Relaxed structures: Ti4CN3

One point defect at a time was put into Ti4CN3: C vacancy; C-on-N antisite (site 2 of 2); C interstitial. The perfect cell has 32 atoms. Its lattice was held, and the atoms relaxed.

A neutral C vacancy in Ti4CN3 (P4/mmm), 32-atom cell, relaxed in PBE (VASP):
{"group": "I4/mmm", "cell": {"a": 6.035, "c": 17.097}, "sites": [["C", "2b", 0, 0, 0.5], ["C", "4c", 0, 0.5, 0], ["N", "4d", 0, 0.5, 0.25], ["N", "4e", 0, 0, 0.2498], ["N", "16m", 0.2484, 0.2484, 0.1255], ["Ti", "4e", 0, 0, 0.1312], ["Ti", "4e", 0, 0, 0.3728], ["Ti", "8f", 0.25, 0.25, 0.25], ["Ti", "8g", 0, 0.5, 0.1206], ["Ti", "8h", 0.2426, 0.2426, 0.5]]}

A neutral C-on-N antisite (site 2 of 2) in Ti4CN3 (P4/mmm), 32-atom cell, relaxed in PBE (VASP):
{"group": "I4mm", "cell": {"a": 6.035, "c": 17.097}, "sites": [["C", "2a", 0, 0, 0.3744], ["C", "8c", 0.2495, 0.2495, 0.0003], ["N", "2a", 0, 0, 0.1258], ["N", "2a", 0, 0, 0.6268], ["N", "2a", 0, 0, 0.8736], ["N", "4b", 0, 0.5, 0.1259], ["N", "4b", 0, 0.5, 0.3738], ["N", "8c", 0.2493, 0.2493, 0.7497], ["Ti", "2a", 0, 0, 0.2517], ["Ti", "2a", 0, 0, 0.5], ["Ti", "2a", 0, 0, 0.751], ["Ti", "2a", 0, 0, 0.999], ["Ti", "4b", 0, 0.5, 0.0004], ["Ti", "4b", 0, 0.5, 0.2496], ["Ti", "8c", 0.2482, 0.2482, 0.3761], ["Ti", "8c", 0.2498, 0.2498, 0.1235]]}

A neutral C interstitial in Ti4CN3 (P4/mmm), 32-atom cell, relaxed in PBE (VASP):
33
Lattice="0 6.0354 0 -6.0354 0 0 3.0177 3.0177 8.5485" pbc="T T T"
Ti -4.527 1.548 0.012
Ti -4.527 4.545 0.027
Ti -1.509 1.281 0.104
N -5.88 2.998 0.117
N -3.173 2.998 0.117
N -1.509 1.45 2.118
N -4.527 1.459 2.105
N -4.527 4.499 2.116
N -1.509 4.475 2.055
Ti -3.027 2.997 2.157
Ti 0.009 2.997 2.157
Ti -3.023 5.974 2.156
Ti 0.005 5.974 2.156
Ti -1.509 1.503 4.203
C -3.016 3.002 4.241
C -0.001 3.002 4.241
Ti -4.527 4.507 4.21
Ti -1.509 4.499 4.233
C -3.006 6.018 4.227
C -0.012 6.018 4.227
Ti -4.527 7.53 4.252
Ti -2.999 2.997 6.338
Ti -0.019 2.997 6.338
Ti -2.903 6.064 6.293
Ti -0.115 6.064 6.293
N 1.509 7.681 6.307
N -1.509 4.515 6.398
C 1.509 4.478 6.382
N -1.509 7.544 6.393
N 1.509 5.565 7.201
Ti 1.509 7.276 8.4
N 0.012 8.97 8.542
N 3.006 8.97 8.542
